Computed properties of Ta3WTi2C6 (P-3m1)

The starting structure is that of TaC (Fm-3m), with 1/6 of the Ta replaced by W and 1/3 of the Ta replaced by Ti in one ordered arrangement.

Our DFT code relaxed the cell in r2SCAN, with our DFT code's soft PAW datasets, plane waves to 500 eV, Gaussian smearing of 0.1 eV. A copy was also relaxed with the hybrid HSE06 (our DFT code) and PBEsol (our DFT code).

Computing times, on virtual CPUs of a shared AMD EPYC server
Method | k-points | One run
r2SCAN (our DFT code) | 11×11×2 | 31 s on 1 CPU
r2SCAN (VASP) | 11×11×2 | not given
PBEsol (our DFT code) | 11×11×2 | 19 s on 1 CPU
r2SCAN+rVV10 (our DFT code) | 11×11×2 | 22 s on 1 CPU
HSE06 (our DFT code) | 10×10×2 | 80 s on 4 CPUs
PBEsol+DMFT (w2dynamics) | 12×12×2 | not given
One run is the wall time to compute the 12-atom cell from scratch, at fixed geometry with those k-points, plus any analysis of its bands, orbitals and charges, which differs between methods. DMFT's k-points and times are for primitive cells, which can have fewer atoms, and one run covers its bands and all the iterations of its loop.

The formation energy's elemental references include diamond-cubic C. HSE06 tends to make a metal's bands too wide and its moments too large, so a GGA is often nearer to measurement. The density of states is a broadened average over interpolated bands, and can be 20% or more from the value at the Fermi level itself.

The crystal is trigonal (P-3m1). Its primitive cell in POSCAR format:
Ta3WTi2C6
1.0
1.5584 0 2.6993
1.5584 0 -2.6993
0 15.2287 0
C Ti Ta W
6 2 3 1
Direct
0 0 0.2491
0.3333 0.6667 0.4181
0.6667 0.3333 0.5819
0 0 0.7509
0.3333 0.6667 0.9158
0.6667 0.3333 0.0842
0.3333 0.6667 0.1661
0.6667 0.3333 0.8339
0.6667 0.3333 0.3319
0.3333 0.6667 0.6681
0 0 0
0 0 0.5

At 0 K, PBEsol finds no imaginary vibration at the zone centre, though the machine-learned potential MACE-MPA-0 finds it unstable, with imaginary vibration in a supercell of 48 atoms (down to 57i cm⁻¹).

Formation energy (eV/atom): r2SCAN gives −0.723, HSE06 gives −0.707, PBEsol gives −0.661
Volume per atom (Å³): r2SCAN gives 10.68, HSE06 gives 10.54, PBEsol gives 10.49
Bulk modulus (GPa): HSE06 gives 332, PBEsol gives 322
Density of states within 0.4 eV of E_F (states/eV per atom): r2SCAN gives 0.32, HSE06 gives 0.26, PBEsol gives 0.32
Shear modulus (GPa): HSE06 gives 228, PBEsol gives 221
Debye temperature from elasticity (K): HSE06 gives 663, PBEsol gives 652

It has no band gap in r2SCAN. It has none in HSE06 either. Dynamical mean-field theory (PBEsol+DMFT in w2dynamics; U = 3.7 eV and J = 0.57 eV on Ti d) describes the paramagnet at 600 K. Such results depend on U and J. The paramagnet is a Fermi liquid. It has a mass enhancement of 1.0 and no large unscreened d moment.